Relaxed structures: SiSn

Biaxial strain was applied to SiSn in the (0001) plane. Positive strain is tensile. The atoms and the rest of the lattice relaxed, so that the only stress is the imposed one.

SiSn (P63mc), relaxed in MS-PBEl (VASP):
{"group": "P6_3mc", "cell": {"a": 4.27, "c": 27.927}, "sites": [["Si", "2a", 0, 0, 0.0002], ["Si", "2b", "1/3", "2/3", 0.1251], ["Si", "2b", "1/3", "2/3", 0.3754], ["Si", "2b", "1/3", "2/3", 0.7499], ["Sn", "2a", 0, 0, 0.0938], ["Sn", "2b", "1/3", "2/3", 0.2186], ["Sn", "2b", "1/3", "2/3", 0.4691], ["Sn", "2b", "1/3", "2/3", 0.844]]}

SiSn (P63mc), relaxed in r2SCANh (our DFT code):
{"group": "P6_3mc", "cell": {"a": 4.239, "c": 27.762}, "sites": [["Si", "2a", 0, 0, 0.0002], ["Si", "2b", "1/3", "2/3", 0.125], ["Si", "2b", "1/3", "2/3", 0.3755], ["Si", "2b", "1/3", "2/3", 0.7499], ["Sn", "2a", 0, 0, 0.0938], ["Sn", "2b", "1/3", "2/3", 0.2186], ["Sn", "2b", "1/3", "2/3", 0.469], ["Sn", "2b", "1/3", "2/3", 0.8441]]}

SiSn (P63mc), -2% biaxial strain in the (0001) plane, relaxed in HSE06 (our DFT code):
{"group": "P6_3mc", "cell": {"a": 4.161, "c": 28.015}, "sites": [["Si", "2a", 0, 0, 0.0007], ["Si", "2b", "1/3", "2/3", 0.1256], ["Si", "2b", "1/3", "2/3", 0.3759], ["Si", "2b", "1/3", "2/3", 0.7505], ["Sn", "2a", 0, 0, 0.0933], ["Sn", "2b", "1/3", "2/3", 0.2181], ["Sn", "2b", "1/3", "2/3", 0.4684], ["Sn", "2b", "1/3", "2/3", 0.8435]]}

SiSn (P63mc), -2% biaxial strain in the (0001) plane, relaxed in PBEsol (our DFT code):
{"group": "P6_3mc", "cell": {"a": 4.153, "c": 27.97}, "sites": [["Si", "2a", 0, 0, 0.0007], ["Si", "2b", "1/3", "2/3", 0.1256], ["Si", "2b", "1/3", "2/3", 0.3759], ["Si", "2b", "1/3", "2/3", 0.7505], ["Sn", "2a", 0, 0, 0.0933], ["Sn", "2b", "1/3", "2/3", 0.2181], ["Sn", "2b", "1/3", "2/3", 0.4684], ["Sn", "2b", "1/3", "2/3", 0.8435]]}

SiSn (P63mc), -2% biaxial strain in the (0001) plane, relaxed in r2SCAN (our DFT code):
{"group": "P6_3mc", "cell": {"a": 4.166, "c": 28.056}, "sites": [["Si", "2a", 0, 0, 0.0007], ["Si", "2b", "1/3", "2/3", 0.1256], ["Si", "2b", "1/3", "2/3", 0.3759], ["Si", "2b", "1/3", "2/3", 0.7504], ["Sn", "2a", 0, 0, 0.0933], ["Sn", "2b", "1/3", "2/3", 0.2181], ["Sn", "2b", "1/3", "2/3", 0.4684], ["Sn", "2b", "1/3", "2/3", 0.8435]]}

SiSn (P63mc), -2% biaxial strain in the (0001) plane, relaxed in LDA (VASP):
{"group": "P6_3mc", "cell": {"a": 4.142, "c": 27.911}, "sites": [["Si", "2a", 0, 0, 0.0007], ["Si", "2b", "1/3", "2/3", 0.1257], ["Si", "2b", "1/3", "2/3", 0.3759], ["Si", "2b", "1/3", "2/3", 0.7505], ["Sn", "2a", 0, 0, 0.0933], ["Sn", "2b", "1/3", "2/3", 0.2181], ["Sn", "2b", "1/3", "2/3", 0.4684], ["Sn", "2b", "1/3", "2/3", 0.8435]]}

SiSn (P63mc), -2% biaxial strain in the (0001) plane, relaxed in MS-PBEl (VASP):
{"group": "P6_3mc", "cell": {"a": 4.184, "c": 28.166}, "sites": [["Si", "2a", 0, 0, 0.0007], ["Si", "2b", "1/3", "2/3", 0.1256], ["Si", "2b", "1/3", "2/3", 0.3759], ["Si", "2b", "1/3", "2/3", 0.7504], ["Sn", "2a", 0, 0, 0.0934], ["Sn", "2b", "1/3", "2/3", 0.218], ["Sn", "2b", "1/3", "2/3", 0.4683], ["Sn", "2b", "1/3", "2/3", 0.8436]]}

SiSn (P63mc), -2% biaxial strain in the (0001) plane, relaxed in r2SCANh (our DFT code):
{"group": "P6_3mc", "cell": {"a": 4.154, "c": 28.003}, "sites": [["Si", "2a", 0, 0, 0.0007], ["Si", "2b", "1/3", "2/3", 0.1256], ["Si", "2b", "1/3", "2/3", 0.3759], ["Si", "2b", "1/3", "2/3", 0.7505], ["Sn", "2a", 0, 0, 0.0933], ["Sn", "2b", "1/3", "2/3", 0.2181], ["Sn", "2b", "1/3", "2/3", 0.4684], ["Sn", "2b", "1/3", "2/3", 0.8435]]}

SiSn (P63mc), -1% biaxial strain in the (0001) plane, relaxed in HSE06 (our DFT code):
{"group": "P6_3mc", "cell": {"a": 4.203, "c": 27.89}, "sites": [["Si", "2a", 0, 0, 0.0004], ["Si", "2b", "1/3", "2/3", 0.1253], ["Si", "2b", "1/3", "2/3", 0.3756], ["Si", "2b", "1/3", "2/3", 0.7502], ["Sn", "2a", 0, 0, 0.0936], ["Sn", "2b", "1/3", "2/3", 0.2184], ["Sn", "2b", "1/3", "2/3", 0.4687], ["Sn", "2b", "1/3", "2/3", 0.8438]]}

SiSn (P63mc), -1% biaxial strain in the (0001) plane, relaxed in PBEsol (our DFT code):
{"group": "P6_3mc", "cell": {"a": 4.195, "c": 27.835}, "sites": [["Si", "2a", 0, 0, 0.0004], ["Si", "2b", "1/3", "2/3", 0.1253], ["Si", "2b", "1/3", "2/3", 0.3757], ["Si", "2b", "1/3", "2/3", 0.7502], ["Sn", "2a", 0, 0, 0.0936], ["Sn", "2b", "1/3", "2/3", 0.2184], ["Sn", "2b", "1/3", "2/3", 0.4687], ["Sn", "2b", "1/3", "2/3", 0.8438]]}

SiSn (P63mc), -1% biaxial strain in the (0001) plane, relaxed in r2SCAN (our DFT code):
{"group": "P6_3mc", "cell": {"a": 4.209, "c": 27.933}, "sites": [["Si", "2a", 0, 0, 0.0004], ["Si", "2b", "1/3", "2/3", 0.1253], ["Si", "2b", "1/3", "2/3", 0.3757], ["Si", "2b", "1/3", "2/3", 0.7501], ["Sn", "2a", 0, 0, 0.0936], ["Sn", "2b", "1/3", "2/3", 0.2183], ["Sn", "2b", "1/3", "2/3", 0.4687], ["Sn", "2b", "1/3", "2/3", 0.8438]]}

SiSn (P63mc), -1% biaxial strain in the (0001) plane, relaxed in LDA (VASP):
{"group": "P6_3mc", "cell": {"a": 4.184, "c": 27.77}, "sites": [["Si", "2a", 0, 0, 0.0005], ["Si", "2b", "1/3", "2/3", 0.1253], ["Si", "2b", "1/3", "2/3", 0.3757], ["Si", "2b", "1/3", "2/3", 0.7502], ["Sn", "2a", 0, 0, 0.0936], ["Sn", "2b", "1/3", "2/3", 0.2184], ["Sn", "2b", "1/3", "2/3", 0.4687], ["Sn", "2b", "1/3", "2/3", 0.8438]]}

SiSn (P63mc), -1% biaxial strain in the (0001) plane, relaxed in MS-PBEl (VASP):
{"group": "P6_3mc", "cell": {"a": 4.227, "c": 28.044}, "sites": [["Si", "2a", 0, 0, 0.0005], ["Si", "2b", "1/3", "2/3", 0.1253], ["Si", "2b", "1/3", "2/3", 0.3757], ["Si", "2b", "1/3", "2/3", 0.7501], ["Sn", "2a", 0, 0, 0.0936], ["Sn", "2b", "1/3", "2/3", 0.2183], ["Sn", "2b", "1/3", "2/3", 0.4687], ["Sn", "2b", "1/3", "2/3", 0.8438]]}

SiSn (P63mc), -1% biaxial strain in the (0001) plane, relaxed in r2SCANh (our DFT code):
{"group": "P6_3mc", "cell": {"a": 4.197, "c": 27.879}, "sites": [["Si", "2a", 0, 0, 0.0005], ["Si", "2b", "1/3", "2/3", 0.1253], ["Si", "2b", "1/3", "2/3", 0.3757], ["Si", "2b", "1/3", "2/3", 0.7502], ["Sn", "2a", 0, 0, 0.0936], ["Sn", "2b", "1/3", "2/3", 0.2183], ["Sn", "2b", "1/3", "2/3", 0.4687], ["Sn", "2b", "1/3", "2/3", 0.8438]]}

SiSn (P63mc), +1% biaxial strain in the (0001) plane, relaxed in HSE06 (our DFT code):
{"group": "P6_3mc", "cell": {"a": 4.288, "c": 27.662}, "sites": [["Si", "2a", 0, 0, 0.5], ["Si", "2b", "1/3", "2/3", 0.1248], ["Si", "2b", "1/3", "2/3", 0.3752], ["Si", "2b", "1/3", "2/3", 0.7496], ["Sn", "2a", 0, 0, 0.0941], ["Sn", "2b", "1/3", "2/3", 0.2188], ["Sn", "2b", "1/3", "2/3", 0.4692], ["Sn", "2b", "1/3", "2/3", 0.8443]]}

SiSn (P63mc), +1% biaxial strain in the (0001) plane, relaxed in LDA (VASP):
{"group": "P6_3mc", "cell": {"a": 4.268, "c": 27.505}, "sites": [["Si", "2a", 0, 0, 0.4999], ["Si", "2b", "1/3", "2/3", 0.1247], ["Si", "2b", "1/3", "2/3", 0.3752], ["Si", "2b", "1/3", "2/3", 0.7496], ["Sn", "2a", 0, 0, 0.0941], ["Sn", "2b", "1/3", "2/3", 0.2189], ["Sn", "2b", "1/3", "2/3", 0.4693], ["Sn", "2b", "1/3", "2/3", 0.8444]]}

SiSn (P63mc), +1% biaxial strain in the (0001) plane, relaxed in MS-PBEl (VASP):
{"group": "P6_3mc", "cell": {"a": 4.312, "c": 27.785}, "sites": [["Si", "2a", 0, 0, 0.4999], ["Si", "2b", "1/3", "2/3", 0.1247], ["Si", "2b", "1/3", "2/3", 0.3752], ["Si", "2b", "1/3", "2/3", 0.7496], ["Sn", "2a", 0, 0, 0.0941], ["Sn", "2b", "1/3", "2/3", 0.2188], ["Sn", "2b", "1/3", "2/3", 0.4693], ["Sn", "2b", "1/3", "2/3", 0.8444]]}

SiSn (P63mc), +1% biaxial strain in the (0001) plane, relaxed in r2SCANh (our DFT code):
{"group": "P6_3mc", "cell": {"a": 4.282, "c": 27.651}, "sites": [["Si", "2a", 0, 0, 0.5], ["Si", "2b", "1/3", "2/3", 0.1248], ["Si", "2b", "1/3", "2/3", 0.3753], ["Si", "2b", "1/3", "2/3", 0.7496], ["Sn", "2a", 0, 0, 0.094], ["Sn", "2b", "1/3", "2/3", 0.2188], ["Sn", "2b", "1/3", "2/3", 0.4693], ["Sn", "2b", "1/3", "2/3", 0.8443]]}

SiSn (P63mc), +2% biaxial strain in the (0001) plane, relaxed in HSE06 (our DFT code):
{"group": "P6_3mc", "cell": {"a": 4.331, "c": 27.558}, "sites": [["Si", "2a", 0, 0, 0.4997], ["Si", "2b", "1/3", "2/3", 0.1245], ["Si", "2b", "1/3", "2/3", 0.375], ["Si", "2b", "1/3", "2/3", 0.7494], ["Sn", "2a", 0, 0, 0.0943], ["Sn", "2b", "1/3", "2/3", 0.219], ["Sn", "2b", "1/3", "2/3", 0.4695], ["Sn", "2b", "1/3", "2/3", 0.8446]]}

SiSn (P63mc), +2% biaxial strain in the (0001) plane, relaxed in LDA (VASP):
{"group": "P6_3mc", "cell": {"a": 4.311, "c": 27.348}, "sites": [["Si", "2a", 0, 0, 0.4996], ["Si", "2b", "1/3", "2/3", 0.1244], ["Si", "2b", "1/3", "2/3", 0.3748], ["Si", "2b", "1/3", "2/3", 0.7492], ["Sn", "2a", 0, 0, 0.0944], ["Sn", "2b", "1/3", "2/3", 0.2192], ["Sn", "2b", "1/3", "2/3", 0.4696], ["Sn", "2b", "1/3", "2/3", 0.8447]]}

SiSn (P63mc), +2% biaxial strain in the (0001) plane, relaxed in MS-PBEl (VASP):
{"group": "P6_3mc", "cell": {"a": 4.355, "c": 27.681}, "sites": [["Si", "2a", 0, 0, 0.4997], ["Si", "2b", "1/3", "2/3", 0.1245], ["Si", "2b", "1/3", "2/3", 0.3749], ["Si", "2b", "1/3", "2/3", 0.7493], ["Sn", "2a", 0, 0, 0.0944], ["Sn", "2b", "1/3", "2/3", 0.2191], ["Sn", "2b", "1/3", "2/3", 0.4695], ["Sn", "2b", "1/3", "2/3", 0.8446]]}

SiSn (P63mc), +2% biaxial strain in the (0001) plane, relaxed in r2SCANh (our DFT code):
{"group": "P6_3mc", "cell": {"a": 4.324, "c": 27.549}, "sites": [["Si", "2a", 0, 0, 0.4998], ["Si", "2b", "1/3", "2/3", 0.1245], ["Si", "2b", "1/3", "2/3", 0.3751], ["Si", "2b", "1/3", "2/3", 0.7494], ["Sn", "2a", 0, 0, 0.0943], ["Sn", "2b", "1/3", "2/3", 0.2189], ["Sn", "2b", "1/3", "2/3", 0.4695], ["Sn", "2b", "1/3", "2/3", 0.8446]]}

SiSn (P63mc), +2% biaxial strain in the (0001) plane, other dimensions held, relaxed in HSE06 (our DFT code):
{"group": "P6_3mc", "cell": {"a": 4.331, "c": 27.773}, "sites": [["Si", "2a", 0, 0, 0.4999], ["Si", "2b", "1/3", "2/3", 0.1247], ["Si", "2b", "1/3", "2/3", 0.3751], ["Si", "2b", "1/3", "2/3", 0.7495], ["Sn", "2a", 0, 0, 0.0941], ["Sn", "2b", "1/3", "2/3", 0.2189], ["Sn", "2b", "1/3", "2/3", 0.4693], ["Sn", "2b", "1/3", "2/3", 0.8444]]}

SiSn (P63mc), +2% biaxial strain in the (0001) plane, other dimensions held, relaxed in PBEsol (our DFT code):
{"group": "P6_3mc", "cell": {"a": 4.322, "c": 27.707}, "sites": [["Si", "2a", 0, 0, 0.4998], ["Si", "2b", "1/3", "2/3", 0.1246], ["Si", "2b", "1/3", "2/3", 0.375], ["Si", "2b", "1/3", "2/3", 0.7495], ["Sn", "2a", 0, 0, 0.0942], ["Sn", "2b", "1/3", "2/3", 0.219], ["Sn", "2b", "1/3", "2/3", 0.4694], ["Sn", "2b", "1/3", "2/3", 0.8445]]}

SiSn (P63mc), +2% biaxial strain in the (0001) plane, other dimensions held, relaxed in r2SCAN (our DFT code):
{"group": "P6_3mc", "cell": {"a": 4.336, "c": 27.817}, "sites": [["Si", "2a", 0, 0, 0.4999], ["Si", "2b", "1/3", "2/3", 0.1247], ["Si", "2b", "1/3", "2/3", 0.3752], ["Si", "2b", "1/3", "2/3", 0.7495], ["Sn", "2a", 0, 0, 0.0941], ["Sn", "2b", "1/3", "2/3", 0.2188], ["Sn", "2b", "1/3", "2/3", 0.4694], ["Sn", "2b", "1/3", "2/3", 0.8444]]}

SiSn (P63mc), +2% biaxial strain in the (0001) plane, other dimensions held, relaxed in LDA (VASP):
{"group": "P6_3mc", "cell": {"a": 4.311, "c": 27.635}, "sites": [["Si", "2a", 0, 0, 0.4998], ["Si", "2b", "1/3", "2/3", 0.1246], ["Si", "2b", "1/3", "2/3", 0.375], ["Si", "2b", "1/3", "2/3", 0.7495], ["Sn", "2a", 0, 0, 0.0942], ["Sn", "2b", "1/3", "2/3", 0.219], ["Sn", "2b", "1/3", "2/3", 0.4694], ["Sn", "2b", "1/3", "2/3", 0.8445]]}

SiSn (P63mc), +2% biaxial strain in the (0001) plane, other dimensions held, relaxed in MS-PBEl (VASP):
{"group": "P6_3mc", "cell": {"a": 4.355, "c": 27.927}, "sites": [["Si", "2a", 0, 0, 0.4999], ["Si", "2b", "1/3", "2/3", 0.1247], ["Si", "2b", "1/3", "2/3", 0.3751], ["Si", "2b", "1/3", "2/3", 0.7495], ["Sn", "2a", 0, 0, 0.0942], ["Sn", "2b", "1/3", "2/3", 0.2189], ["Sn", "2b", "1/3", "2/3", 0.4693], ["Sn", "2b", "1/3", "2/3", 0.8445]]}

SiSn (P63mc), +2% biaxial strain in the (0001) plane, other dimensions held, relaxed in r2SCANh (our DFT code):
{"group": "P6_3mc", "cell": {"a": 4.324, "c": 27.761}, "sites": [["Si", "2a", 0, 0, 0.4999], ["Si", "2b", "1/3", "2/3", 0.1247], ["Si", "2b", "1/3", "2/3", 0.3752], ["Si", "2b", "1/3", "2/3", 0.7495], ["Sn", "2a", 0, 0, 0.0941], ["Sn", "2b", "1/3", "2/3", 0.2188], ["Sn", "2b", "1/3", "2/3", 0.4693], ["Sn", "2b", "1/3", "2/3", 0.8444]]}
